Relaxed structures: Cr2Al

The outermost plane of Al on both faces of a (110) film of Cr2Al was replaced by Mg, Si or Tl. The film has 12 atoms in its cell. They relaxed, at the in-plane lattice that an earlier step gave it.

A (110) film of Cr2Al, about 8 Å thick, relaxed in PBEsol (GPAW):
12
Lattice="4.1313 0 0 -2.0657 4.2871 0 0 0 19.2076" pbc="T T F"
Al 2.066 0 6.285
Cr 0 1.601 6.607
Cr 2.066 2.686 6.607
Cr 2.066 1.582 8.509
Cr 0 2.705 8.509
Al 0 0 8.601
Al 2.066 0 10.606
Cr 0 1.582 10.698
Cr 2.066 2.705 10.698
Cr 2.066 1.601 12.601
Cr 0 2.686 12.601
Al 0 0 12.923

A (110) film of Cr2Al, about 8 Å thick, with Mg for the outermost Al, relaxed in PBEsol (GPAW):
12
Lattice="4.1313 0 0 -2.0657 4.2871 0 0 0 19.6073" pbc="T T F"
Mg 2.066 0 5.954
Cr 0 1.619 6.849
Cr 2.066 2.668 6.849
Cr 2.066 1.567 8.695
Cr 0 2.72 8.695
Al 0 0 8.827
Al 2.066 0 10.78
Cr 0 1.567 10.913
Cr 2.066 2.72 10.913
Cr 2.066 1.619 12.758
Cr 0 2.668 12.758
Mg 0 0 13.654

A (110) film of Cr2Al, about 8 Å thick, with Si for the outermost Al, relaxed in PBEsol (GPAW):
12
Lattice="4.1313 0 0 -2.0657 4.2871 0 0 0 19.6073" pbc="T T F"
Si 2.066 0 6.641
Cr 0 1.56 6.798
Cr 2.066 2.727 6.798
Cr 2.066 1.569 8.708
Cr 0 2.718 8.708
Al 0 0 8.825
Al 2.066 0 10.782
Cr 0 1.569 10.899
Cr 2.066 2.718 10.899
Cr 2.066 1.56 12.81
Cr 0 2.727 12.81
Si 0 0 12.967

A (110) film of Cr2Al, about 8 Å thick, with Tl for the outermost Al, relaxed in PBEsol (GPAW):
12
Lattice="4.1313 0 0 -2.0657 4.2871 0 0 0 19.6073" pbc="T T F"
Tl 2.066 0 5.971
Cr 0 1.608 6.811
Cr 2.066 2.679 6.811
Cr 2.066 1.588 8.693
Cr 0 2.699 8.693
Al 0 0 8.824
Al 2.066 0 10.783
Cr 0 1.588 10.914
Cr 2.066 2.699 10.914
Cr 2.066 1.608 12.796
Cr 0 2.679 12.796
Tl 0 0 13.636
